Relaxed structures: NiFe

Films of NiFe with (11-20) faces were cut to different thicknesses. Each has the bulk's composition, and bare surfaces. Indices refer to the conventional cell of the ordered crystal (R-3m). On the cubic axes of the simpler crystal in which Fe and Ni aren't told apart, (11-20) is of the type {110}. The in-plane lattice was held at the bulk's, and all atoms relaxed.

The (11-20) surface of NiFe (R-3m), 7.5 Å film, spin-polarized, relaxed in PBE (Quantum ESPRESSO):
12
Lattice="4.3809 -0.0005 0 -1.444 4.1108 0 0 0 19.2868" pbc="T T F"
Fe 2.19 0 6.526
Ni -0.722 2.055 6.644
Ni 0 0 7.712
Fe 1.468 2.055 7.715
Fe 2.19 0 8.975
Ni -0.722 2.055 9.055
Ni 0 0 10.231
Fe 1.468 2.055 10.312
Fe 2.19 0 11.572
Ni -0.722 2.055 11.575
Ni 0 0 12.643
Fe 1.468 2.055 12.761
